KSrFeO3 (Cmce)

The starting structure is that of KBaFeO3 (Cmce), with Ba replaced by Sr.

Method
VASP relaxed the atoms and the lattice in PBE+U, with PBE PAW potentials (O, K_sv, Fe_pv, Sr_sv), a 520 eV cutoff, Gaussian smearing of 0.05 eV, U = 5.3 eV on Fe d and 5×5×2 k-points along the computed cell's own vectors. r2SCAN was run once at that geometry, with no U, from the same starting spins. The spins are collinear and spin–orbit coupling is left out, so no moment has an orbital part. An atom's moment is the part within a sphere round it, so the atoms' moments needn't add up to the cell's. In a test, such moments on V to Ni lay typically 0.2 to 0.4 μB from measured ordered moments. In a test, a search of spin orders like the one below ended with antiparallel spins for three in four known antiferromagnets, and with parallel ones for seven in eight ferromagnets.

Computing times, on virtual CPUs of a shared Intel Xeon server
Method | k-points | Work | Runs | Total CPU time
PBE+U (VASP) | 5×5×2 | 1 cell of 24 atoms, relaxed | 6 | 4.5 h
r2SCAN (VASP) | 5×5×2 | 1 cell of 24 atoms, fixed geometry | 1 | 1.9 h
A total includes any relaxation, mostly from another method's geometry, and further runs for band edges, spin states, other properties or references, whose cells and meshes can differ.

A machine-learned potential finds that the relaxed structure, once disturbed, distorts and gains about 8 meV per atom or more. The PBE+U formation energy is against the pure elements, each relaxed by the same method but with no U on Fe. It includes the fitted corrections of Wang et al. (2021) that the Materials Project uses: −0.687 eV for each O and −2.256 eV for each Fe. In a test on known compounds, such values lay typically 0.05 eV per atom from measured enthalpies, and over 0.18 in one case of ten. It doesn't show whether the crystal is stable against other compounds.

Structure
The crystal is orthorhombic (Cmce). Its 24-atom cell in extended XYZ format, in Å:
24
Lattice="2.898 -5.6575 0 2.898 5.6575 0 0 0 12.3788" pbc="T T T"
O 1.449 -2.469 3.095
O 1.449 2.469 9.284
O 4.347 2.469 9.284
O 4.347 -2.469 3.095
O 2.898 -4.852 4.699
O 2.898 4.852 7.68
O 2.898 -0.805 10.888
O 2.898 3.697 0.467
O 2.898 -1.96 5.722
O 2.898 1.96 6.657
O 2.898 -3.697 11.912
O 2.898 0.805 1.491
K 2.898 -5.208 1.774
K 2.898 5.208 10.605
K 2.898 -0.449 7.964
K 2.898 0.449 4.415
Fe 2.898 -2.621 10.385
Fe 2.898 3.037 8.183
Fe 2.898 2.621 1.994
Fe 2.898 -3.037 4.196
Sr 2.898 4.045 5.208
Sr 2.898 1.612 11.397
Sr 2.898 -1.612 0.981
Sr 2.898 -4.045 7.171

Spin moments in μB, in the same order of atoms:
PBE+U: 0.00 0.00 0.00 0.00 0.16 −0.16 0.16 −0.18 0.18 −0.18 0.18 −0.16 0.00 0.00 0.00 0.00 4.11 −4.11 −4.11 4.11 0.00 0.00 0.00 0.00
r2SCAN: 0.00 0.00 0.00 0.00 0.20 −0.20 0.20 −0.24 0.24 −0.24 0.24 −0.20 0.00 0.00 0.00 0.00 3.85 −3.85 −3.85 3.85 0.01 0.01 −0.01 −0.01

Results
Property | Method and value
Net spin moment of the 24-atom cell | PBE+U gives 0.00 μB, r2SCAN gives 0.00 μB
Formation energy | PBE+U gives −2.233 eV/atom
Volume | PBE+U gives 16.91 Å³ per atom

In PBE+U the state given has antiparallel spins that cancel, and a gap at the computed k-points. Its spins started with sizes of 5 μB on Fe. The crystal was first relaxed from a start with parallel spins, and two other patterns of signs were then tried at that geometry. The lower lay 110 meV per atom of Fe below the first state, so it was relaxed in its turn and is the one given. The first had parallel spins, with a net moment of 20.00 μB for this cell. An order that wasn't tried may lie lower. The relaxation kept the symmetry of the atoms and their starting spins. Any distortions of under 0.02 Å were then averaged out.